Computed properties of Ag2Ga3Al3 (R32)

Ag2Ga3Al3 was derived from Ag2Zn3Al3 (R32) by replacing Zn by Ga.

Method
We optimised the atoms and lattice with plane-wave r2SCAN in our DFT code, keeping the symmetry. For comparison we relaxed it with the hybrid HSE06 (our DFT code), PBEsol (our DFT code) and the machine-learned potential PET-OMAD-S.

Computing times, on virtual CPUs of a shared AMD EPYC server
Method | k-points | One run
r2SCAN (our DFT code) | 7×7×7 | 54 s on 1 CPU
r2SCAN (GPAW) | 7×7×7 | not given
PBEsol (our DFT code) | 7×7×7 | 41 s on 1 CPU
OFR2 (VASP) | 7×7×7 | not given
r2SCAN+SOC (our DFT code) | 7×7×7 | 87 s on 1 CPU
HSE06 (our DFT code) | 6×6×6 | 72 s on 4 CPUs
PET-OMAD-S | n/a | under 1 s on 1 CPU
One run is the wall time to compute the 8-atom cell from scratch, at fixed geometry with those k-points, plus any analysis of its bands, orbitals and charges, which differs between methods.

A machine-learned potential finds that this structure, once disturbed, distorts and gains at least 10 meV per atom. HSE06 tends to make a metal's bands too wide and its moments too large, so a GGA is often nearer to measurement. The density of states is a broadened average over interpolated bands, and can be 20% or more from the value at the Fermi level itself.

Structure
The crystal is trigonal, R32 (No. 155, hexagonal axes), with a = 7.280 Å, c = 8.887 Å. Its sites are Al 9e (0, 0.7512, 1/2); Ga 9d (0, 0.2547, 0); Ag 6c (0, 0, 0.253).

Properties
Property | r2SCAN | HSE06 | PBEsol | PET-OMAD-S
Formation energy (eV/atom) | 0.117 | 0.085 | 0.030 | 0.035
Volume per atom (Å³) | 16.99 | 17.42 | 16.84 | 16.91
Bulk modulus (GPa) | n/a | n/a | 83 | 72
Density of states at E_F (states/eV per atom) | 0.31 | 0.36 | 0.34 | n/a
Highest phonon at Γ (cm⁻¹) | n/a | 333 | 338 | 328

It has no band gap in r2SCAN. It has none in HSE06 either.

Stability
At 0 K, PBEsol finds no imaginary vibration at the zone centre. In r2SCAN it is unstable against its elements.